Relaxed structures: Al3As2Sb

One point defect at a time was put into Al3As2Sb: Al vacancy (next to 4 As); As vacancy; Al-on-Sb antisite. The perfect cell has 54 atoms. Its lattice was held, and the atoms relaxed.

A neutral Al vacancy (next to 4 As) in Al3As2Sb (I-4m2), 54-atom cell, spin-polarized, relaxed in r2SCAN:
{"group": "I-4m2", "cell": {"a": 12.407, "c": 17.509}, "sites": [["Al", "4f", 0, 0.5, 0.5909], ["Al", "8h", 0.1668, 0.3332, 0.75], ["Al", "8i", 0, 0.1669, 0.5919], ["Al", "8i", 0, 0.1671, 0.9074], ["Al", "8i", 0, 0.1676, 0.2491], ["Al", "16j", 0.1649, 0.3344, 0.0955], ["As", "4e", 0, 0, 0.1703], ["As", "8i", 0, 0.3325, 0.1729], ["As", "8i", 0, 0.3341, 0.8289], ["As", "16j", 0.1659, 0.1666, 0.6715], ["Sb", "2b", 0, 0, 0.5], ["Sb", "8g", 0.1673, 0.1673, 0], ["Sb", "8i", 0, 0.3328, 0.499]]}

A neutral Al vacancy (next to 4 As) in Al3As2Sb (I-4m2), 54-atom cell, spin-polarized, relaxed in PBE (doubtful):
{"group": "I-4m2", "cell": {"a": 12.515, "c": 17.649}, "sites": [["Al", "4e", 0, 0, 0.3402], ["Al", "8g", 0.1666, 0.1666, 0.5], ["Al", "8i", 0, 0.3326, 0.3412], ["Al", "8i", 0, 0.3327, 0.6577], ["Al", "8i", 0, 0.333, 0.9988], ["Al", "16j", 0.1642, 0.1659, 0.8462], ["As", "4f", 0, 0.5, 0.5801], ["As", "8i", 0, 0.1651, 0.9259], ["As", "8i", 0, 0.1657, 0.5792], ["As", "16j", 0.1656, 0.3332, 0.4213], ["Sb", "2c", 0, 0.5, 0.25], ["Sb", "8h", 0.1674, 0.3326, 0.75], ["Sb", "8i", 0, 0.1668, 0.248]]}

A neutral As vacancy in Al3As2Sb (I-4m2), 54-atom cell, relaxed in r2SCAN:
{"group": "Imm2", "cell": {"a": 12.407, "b": 12.407, "c": 17.509}, "sites": [["Al", "2a", 0, 0, 0.3427], ["Al", "2a", 0, 0, 0.6583], ["Al", "2a", 0, 0, 0], ["Al", "4c", 0.1657, 0.5, 0.5072], ["Al", "4c", 0.1659, 0.5, 0.8397], ["Al", "4c", 0.1662, 0.5, 0.1581], ["Al", "4d", 0, 0.3344, 0.9999], ["Al", "4d", 0, 0.3348, 0.3444], ["Al", "4d", 0, 0.3447, 0.6444], ["Al", "8e", 0.166, 0.1671, 0.842], ["Al", "8e", 0.1666, 0.1684, 0.1596], ["Al", "8e", 0.1668, 0.1654, 0.5], ["As", "2b", 0, 0.5, 0.9201], ["As", "4c", 0.1652, 0, 0.082], ["As", "4c", 0.1683, 0, 0.4199], ["As", "4d", 0, 0.1661, 0.5778], ["As", "4d", 0, 0.167, 0.9217], ["As", "8e", 0.166, 0.3353, 0.4242], ["As", "8e", 0.1664, 0.3337, 0.0789], ["Sb", "2b", 0, 0.5, 0.2509], ["Sb", "4c", 0.167, 0, 0.7503], ["Sb", "4d", 0, 0.1682, 0.2521], ["Sb", "8e", 0.1613, 0.3339, 0.7464]]}

A neutral As vacancy in Al3As2Sb (I-4m2), 54-atom cell, relaxed in PBE:
{"group": "Imm2", "cell": {"a": 12.515, "b": 12.515, "c": 17.649}, "sites": [["Al", "2b", 0, 0.5, 0.3428], ["Al", "2b", 0, 0.5, 0.6582], ["Al", "2b", 0, 0.5, 0.9999], ["Al", "4c", 0.1661, 0, 0.8395], ["Al", "4c", 0.1662, 0, 0.1583], ["Al", "4c", 0.1667, 0, 0.5072], ["Al", "4d", 0, 0.1518, 0.6431], ["Al", "4d", 0, 0.1651, 0.3445], ["Al", "4d", 0, 0.1654, 0], ["Al", "8e", 0.1657, 0.3328, 0.8416], ["Al", "8e", 0.1665, 0.3345, 0.5002], ["Al", "8e", 0.1668, 0.3314, 0.1601], ["As", "2a", 0, 0, 0.9199], ["As", "4c", 0.1647, 0.5, 0.0825], ["As", "4c", 0.1682, 0.5, 0.4201], ["As", "4d", 0, 0.3328, 0.5782], ["As", "4d", 0, 0.3329, 0.9216], ["As", "8e", 0.1662, 0.1647, 0.4241], ["As", "8e", 0.1664, 0.1664, 0.079], ["Sb", "2a", 0, 0, 0.251], ["Sb", "4c", 0.1669, 0.5, 0.7502], ["Sb", "4d", 0, 0.3317, 0.2523], ["Sb", "8e", 0.1605, 0.1659, 0.7461]]}

A neutral Al-on-Sb antisite in Al3As2Sb (I-4m2), 54-atom cell, relaxed in r2SCAN:
{"group": "I-4m2", "cell": {"a": 12.407, "c": 17.509}, "sites": [["Al", "2a", 0, 0, 0], ["Al", "2c", 0, 0.5, 0.25], ["Al", "4e", 0, 0, 0.3416], ["Al", "8g", 0.1663, 0.1663, 0.5], ["Al", "8i", 0, 0.3315, 0.9972], ["Al", "8i", 0, 0.3329, 0.6585], ["Al", "8i", 0, 0.3447, 0.3475], ["Al", "16j", 0.1655, 0.1684, 0.1581], ["As", "4f", 0, 0.5, 0.5799], ["As", "8i", 0, 0.1644, 0.9191], ["As", "8i", 0, 0.1663, 0.5792], ["As", "16j", 0.1659, 0.3321, 0.0762], ["Sb", "8h", 0.1674, 0.3326, 0.75], ["Sb", "8i", 0, 0.1745, 0.2519]]}

A neutral Al-on-Sb antisite in Al3As2Sb (I-4m2), 54-atom cell, relaxed in PBE:
{"group": "I-4m2", "cell": {"a": 12.515, "c": 17.649}, "sites": [["Al", "2a", 0, 0, 0], ["Al", "2d", 0, 0.5, 0.75], ["Al", "4f", 0, 0.5, 0.0914], ["Al", "8h", 0.1662, 0.3338, 0.25], ["Al", "8i", 0, 0.1547, 0.0972], ["Al", "8i", 0, 0.167, 0.4086], ["Al", "8i", 0, 0.1686, 0.7472], ["Al", "16j", 0.1654, 0.3316, 0.9083], ["As", "4e", 0, 0, 0.3299], ["As", "8i", 0, 0.3338, 0.3293], ["As", "8i", 0, 0.3356, 0.669], ["As", "16j", 0.1659, 0.1678, 0.8264], ["Sb", "8g", 0.1674, 0.1674, 0.5], ["Sb", "8i", 0, 0.3253, 0.002]]}
